Relaxed structures: BaZrO3

Shear strain was applied to BaZrO3 between [110] and [001]. The strain is the decrease of the right angle between them, in hundredths of a radian. Only the atoms relaxed in the strained cells.

BaZrO3 (Pm-3m), relaxed in SG4 (VASP):
{"group": "Pm-3m", "cell": {"a": 4.181}, "sites": [["Ba", "1a", 0, 0, 0], ["O", "3c", 0, 0.5, 0.5], ["Zr", "1b", 0.5, 0.5, 0.5]]}

BaZrO3 (Pm-3m), +1.5% shear strain between [110] and [001], relaxed in r2SCAN (our DFT code):
{"group": "C2/m", "cell": {"a": 5.947, "b": 5.947, "c": 4.205, "beta": 90.86}, "sites": [["Ba", "2a", 0, 0, 0], ["O", "2b", 0, 0.5, 0], ["O", "4f", 0.25, 0.25, 0.5], ["Zr", "2d", 0, 0.5, 0.5]]}

BaZrO3 (Pm-3m), +1.5% shear strain between [110] and [001], relaxed in PBEsol (our DFT code):
{"group": "C2/m", "cell": {"a": 5.912, "b": 5.912, "c": 4.181, "beta": 90.86}, "sites": [["Ba", "2a", 0, 0, 0], ["O", "2b", 0, 0.5, 0], ["O", "4f", 0.25, 0.25, 0.5], ["Zr", "2d", 0, 0.5, 0.5]]}

BaZrO3 (Pm-3m), +1.5% shear strain between [110] and [001], relaxed in SG4 (VASP):
{"group": "C2/m", "cell": {"a": 5.913, "b": 5.913, "c": 4.181, "beta": 90.86}, "sites": [["Ba", "2a", 0, 0, 0], ["O", "2b", 0, 0.5, 0], ["O", "4f", 0.25, 0.25, 0.5], ["Zr", "2d", 0, 0.5, 0.5]]}

BaZrO3 (Pm-3m), +1.5% shear strain between [110] and [001], relaxed in r2SCAN+D3(BJ)-ATM (our DFT code):
{"group": "C2/m", "cell": {"a": 5.935, "b": 5.935, "c": 4.197, "beta": 90.86}, "sites": [["Ba", "2a", 0, 0, 0], ["O", "2b", 0, 0.5, 0], ["O", "4f", 0.25, 0.25, 0.5], ["Zr", "2d", 0, 0.5, 0.5]]}

BaZrO3 (Pm-3m), +3% shear strain between [110] and [001], relaxed in r2SCAN (our DFT code):
{"group": "C2/m", "cell": {"a": 5.947, "b": 5.947, "c": 4.206, "beta": 91.72}, "sites": [["Ba", "2a", 0, 0, 0], ["O", "2b", 0, 0.5, 0], ["O", "4f", 0.25, 0.25, 0.5], ["Zr", "2d", 0, 0.5, 0.5]]}

BaZrO3 (Pm-3m), +3% shear strain between [110] and [001], relaxed in PBEsol (our DFT code):
{"group": "C2/m", "cell": {"a": 5.913, "b": 5.912, "c": 4.181, "beta": 91.72}, "sites": [["Ba", "2a", 0, 0, 0], ["O", "2b", 0, 0.5, 0], ["O", "4f", 0.25, 0.25, 0.5], ["Zr", "2d", 0, 0.5, 0.5]]}

BaZrO3 (Pm-3m), +3% shear strain between [110] and [001], relaxed in SG4 (VASP):
{"group": "C2/m", "cell": {"a": 5.914, "b": 5.913, "c": 4.182, "beta": 91.72}, "sites": [["Ba", "2a", 0, 0, 0], ["O", "2b", 0, 0.5, 0], ["O", "4f", 0.25, 0.25, 0.5], ["Zr", "2d", 0, 0.5, 0.5]]}

BaZrO3 (Pm-3m), +3% shear strain between [110] and [001], relaxed in r2SCAN+D3(BJ)-ATM (our DFT code):
{"group": "C2/m", "cell": {"a": 5.936, "b": 5.935, "c": 4.197, "beta": 91.72}, "sites": [["Ba", "2a", 0, 0, 0], ["O", "2b", 0, 0.5, 0], ["O", "4f", 0.25, 0.25, 0.5], ["Zr", "2d", 0, 0.5, 0.5]]}

BaZrO3 (Pm-3m), +4.5% shear strain between [110] and [001], relaxed in r2SCAN (our DFT code):
{"group": "C2/m", "cell": {"a": 5.948, "b": 5.947, "c": 4.206, "beta": 92.58}, "sites": [["Ba", "2a", 0, 0, 0], ["O", "2b", 0, 0.5, 0], ["O", "4f", 0.25, 0.25, 0.5], ["Zr", "2d", 0, 0.5, 0.5]]}

BaZrO3 (Pm-3m), +4.5% shear strain between [110] and [001], relaxed in PBEsol (our DFT code):
{"group": "C2/m", "cell": {"a": 5.914, "b": 5.912, "c": 4.182, "beta": 92.58}, "sites": [["Ba", "2a", 0, 0, 0], ["O", "2b", 0, 0.5, 0], ["O", "4f", 0.25, 0.25, 0.5], ["Zr", "2d", 0, 0.5, 0.5]]}

BaZrO3 (Pm-3m), +4.5% shear strain between [110] and [001], relaxed in LDA (VASP):
{"group": "C2/m", "cell": {"a": 5.874, "b": 5.873, "c": 4.154, "beta": 92.58}, "sites": [["Ba", "2a", 0, 0, 0], ["O", "2b", 0, 0.5, 0], ["O", "4f", 0.25, 0.25, 0.5], ["Zr", "2d", 0, 0.5, 0.5]]}

BaZrO3 (Pm-3m), +4.5% shear strain between [110] and [001], relaxed in SG4 (VASP):
{"group": "C2/m", "cell": {"a": 5.915, "b": 5.913, "c": 4.182, "beta": 92.58}, "sites": [["Ba", "2a", 0, 0, 0], ["O", "2b", 0, 0.5, 0], ["O", "4f", 0.25, 0.25, 0.5], ["Zr", "2d", 0, 0.5, 0.5]]}

BaZrO3 (Pm-3m), +4.5% shear strain between [110] and [001], relaxed in r2SCAN+D3(BJ)-ATM (our DFT code):
{"group": "C2/m", "cell": {"a": 5.936, "b": 5.935, "c": 4.198, "beta": 92.58}, "sites": [["Ba", "2a", 0, 0, 0], ["O", "2b", 0, 0.5, 0], ["O", "4f", 0.25, 0.25, 0.5], ["Zr", "2d", 0, 0.5, 0.5]]}
